In4GaAs5 (Imm2)

The starting structure is that of InAs (F-43m), with 1/5 of the In replaced by Ga in one ordered arrangement.

The geometry is from PBE (420 eV cutoff) under symmetry constraints. Values from the machine-learned potential PET-MAD-S 1.6+D3(BJ) and r2SCAN follow a separate relaxation.

Computing times, on virtual CPUs of a shared Intel Xeon (Granite Rapids) server
Method | k-points | One run
PBE | 6×6×6 | 2.5 min on 2 CPUs
r2SCAN | 6×6×6 | 91 s on 4 CPUs
PET-MAD-S 1.6+D3(BJ) | n/a | under 1 s on 1 CPU
One run is the wall time to compute the 10-atom cell from scratch, at fixed geometry with those k-points, plus any analysis of its bands, orbitals and charges, which differs between methods.

The crystal is orthorhombic (Imm2). Its primitive cell in fractional coordinates:
a, b, c = 4.312, 6.096, 11.413 Å; α, β, γ = 74.51°, 100.89°, 90°
Ga 0.5 0.2539 0
As 0.8002 0.1921 0.6003
As 0.1998 0.7925 0.3997
As 0.5942 0.3982 0.1884
As 0 0.0288 0
As 0.4058 0.5866 0.8116
In 0.3026 0.4452 0.6052
In 0.6974 0.0504 0.3948
In 0.0964 0.6548 0.1928
In 0.9036 0.8476 0.8072

In has 4 As at 2.66 to 2.68 Å; Ga has 4 As at 2.50 to 2.56 Å.

Property | PBE | PET-MAD-S 1.6+D3(BJ) | r2SCAN
Band gap (eV) | 0.00 | n/a | 0.15
Formation energy (eV/atom) | −0.253 | −0.373 | −0.396
Volume per atom (Å³) | 28.35 | 26.83 | 27.27
Bulk modulus (GPa) | 50 | 58 | n/a
Highest TO phonon at Γ (cm⁻¹) | 230 | 245 | n/a

It has no band gap in PBE.

The measured band gap is 0.54 eV at 12 K (Bergstrom, 2010; the middle of 3 reports; on samples of about this composition whose sites are disordered), while PBE gives 0.00 eV.

At 0 K, PBE finds no imaginary vibration at the zone centre.